Relaxed structures: Hf2Cu

The amount of Zr in strained Hf2Cu was varied, by putting it in place of one Hf atom in cells of 27, 15 and 6 atoms. In each cell the atoms and the lattice normal to the strained plane relaxed.

Hf2Cu (I4/mmm), under -0.8% of biaxial strain in the (001) plane, relaxed in LDA (Quantum ESPRESSO):
{"group": "I4/mmm", "cell": {"a": 3.109, "c": 10.838}, "sites": [["Cu", "2a", 0, 0, 0], ["Hf", "4e", 0, 0, 0.3447]]}

Zr substituting for Hf in Hf2Cu (I4/mmm), under -0.8% of biaxial strain in the (001) plane, 5.56% Zr, relaxed in PBEsol (our DFT code):
{"group": "I4mm", "cell": {"a": 9.327, "c": 11.138}, "sites": [["Cu", "2a", 0, 0, 0.333], ["Cu", "8c", 0.169, 0.169, 0.8345], ["Cu", "8d", 0, 0.3323, 0.3334], ["Hf", "2a", 0, 0, 0.9885], ["Hf", "8c", 0.1666, 0.1666, 0.489], ["Hf", "8c", 0.1667, 0.1667, 0.1768], ["Hf", "8d", 0, 0.3335, 0.9886], ["Hf", "8d", 0, 0.334, 0.6776], ["Zr", "2a", 0, 0, 0.6794]]}

Zr substituting for Hf in Hf2Cu (I4/mmm), under -0.8% of biaxial strain in the (001) plane, 5.56% Zr, relaxed in r2SCAN (our DFT code):
{"group": "I4mm", "cell": {"a": 9.327, "c": 11.345}, "sites": [["Cu", "2a", 0, 0, 0.333], ["Cu", "8c", 0.1697, 0.1697, 0.8347], ["Cu", "8d", 0, 0.3322, 0.3334], ["Hf", "2a", 0, 0, 0.9889], ["Hf", "8c", 0.1666, 0.1666, 0.4892], ["Hf", "8c", 0.1667, 0.1667, 0.1764], ["Hf", "8d", 0, 0.3335, 0.9888], ["Hf", "8d", 0, 0.334, 0.6772], ["Zr", "2a", 0, 0, 0.6793]]}

Zr substituting for Hf in Hf2Cu (I4/mmm), under -0.8% of biaxial strain in the (001) plane, 10% Zr, relaxed in PBEsol (our DFT code):
{"group": "I4", "cell": {"a": 6.952, "c": 11.155}, "sites": [["Cu", "2a", 0, 0, 0.1995], ["Cu", "8c", 0.1008, 0.3035, 0.699], ["Hf", "2a", 0, 0, 0.5446], ["Hf", "8c", 0.0988, 0.2998, 0.3564], ["Hf", "8c", 0.1009, 0.3006, 0.0448], ["Zr", "2a", 0, 0, 0.8552]]}

Zr substituting for Hf in Hf2Cu (I4/mmm), under -0.8% of biaxial strain in the (001) plane, 10% Zr, relaxed in r2SCAN (our DFT code):
{"group": "I4", "cell": {"a": 6.952, "c": 11.363}, "sites": [["Cu", "2a", 0, 0, 0.1996], ["Cu", "8c", 0.101, 0.3039, 0.6988], ["Hf", "2a", 0, 0, 0.5442], ["Hf", "8c", 0.0987, 0.2998, 0.3567], ["Hf", "8c", 0.101, 0.3006, 0.0447], ["Zr", "2a", 0, 0, 0.8554]]}

Zr substituting for Hf in Hf2Cu (I4/mmm), under -0.8% of biaxial strain in the (001) plane, 25% Zr, relaxed in PBEsol (our DFT code):
6
Lattice="-3.1092 3.1092 0 3.1092 3.1092 0 1.5546 1.5546 -5.5956" pbc="T T T"
Cu 1.555 1.555 -5.572
Cu 1.555 4.664 -5.569
Hf 0 3.109 -3.865
Hf 3.109 3.109 -3.877
Hf 1.555 1.555 -1.75
Zr 1.555 4.664 -1.749

Zr substituting for Hf in Hf2Cu (I4/mmm), under -0.8% of biaxial strain in the (001) plane, 25% Zr, relaxed in LDA (Quantum ESPRESSO):
6
Lattice="-3.1092 3.1092 0 3.1092 3.1092 0 1.5546 1.5546 -5.4498" pbc="T T T"
Cu 1.555 1.555 -5.425
Cu 1.555 4.664 -5.42
Hf 0 3.109 -3.772
Hf 3.109 3.109 -3.783
Hf 1.555 1.555 -1.699
Zr 1.555 4.664 -1.699

Zr substituting for Hf in Hf2Cu (I4/mmm), under -0.8% of biaxial strain in the (001) plane, 25% Zr, relaxed in r2SCAN (our DFT code):
6
Lattice="-3.1092 3.1092 0 3.1092 3.1092 0 1.5546 1.5546 -5.7078" pbc="T T T"
Cu 1.555 1.555 -5.679
Cu 1.555 4.664 -5.677
Hf 3.109 3.109 -3.955
Hf 0 3.109 -3.939
Hf 1.555 1.555 -1.793
Zr 1.555 4.664 -1.789
